Relaxed structures: GaAl2

A uniaxial stress strained GaAl2 along [100]. Positive strain is tensile. Indices refer to the conventional cell of the ordered crystal (I4/mmm). On the cubic axes of the simpler crystal in which Al and Ga aren't told apart, [100] is of the type <110>. The atoms and the rest of the lattice relaxed, so that the only stress is the imposed one.

GaAl2 (I4/mmm), relaxed in PBEsol (GPAW) (doubtful: the k-mesh, or the interpolation on it, may be too coarse):
{"group": "I4/mmm", "cell": {"a": 2.925, "c": 11.658}, "sites": [["Al", "4e", 0, 0, 0.1677], ["Ga", "2b", 0, 0, 0.5]]}

GaAl2 (I4/mmm), -1.6% uniaxial strain along [100], relaxed in PBEsol (GPAW) (doubtful):
{"group": "Immm", "cell": {"a": 2.878, "b": 2.935, "c": 11.73}, "sites": [["Al", "4i", 0, 0, 0.1679], ["Ga", "2c", 0, 0, 0.5]]}

GaAl2 (I4/mmm), -0.8% uniaxial strain along [100], relaxed in PBEsol (GPAW) (doubtful: the k-mesh, or the interpolation on it, may be too coarse):
{"group": "Immm", "cell": {"a": 2.902, "b": 2.935, "c": 11.67}, "sites": [["Al", "4i", 0, 0, 0.1677], ["Ga", "2c", 0, 0, 0.5]]}

GaAl2 (I4/mmm), +0.8% uniaxial strain along [100], relaxed in PBEsol (GPAW) (doubtful: the k-mesh, or the interpolation on it, may be too coarse):
{"group": "Immm", "cell": {"a": 2.914, "b": 2.948, "c": 11.651}, "sites": [["Al", "4i", 0, 0, 0.1677], ["Ga", "2c", 0, 0, 0.5]]}

GaAl2 (I4/mmm), +1.6% uniaxial strain along [100], relaxed in PBEsol (GPAW) (doubtful: the k-mesh, or the interpolation on it, may be too coarse):
{"group": "Immm", "cell": {"a": 2.908, "b": 2.972, "c": 11.644}, "sites": [["Al", "4i", 0, 0, 0.1677], ["Ga", "2c", 0, 0, 0.5]]}

GaAl2 (I4/mmm), +1.6% uniaxial strain along [100], other dimensions held, relaxed in PBEsol (GPAW) (doubtful: the k-mesh, or the interpolation on it, may be too coarse):
{"group": "Immm", "cell": {"a": 2.925, "b": 2.972, "c": 11.657}, "sites": [["Al", "4i", 0, 0, 0.1677], ["Ga", "2c", 0, 0, 0.5]]}
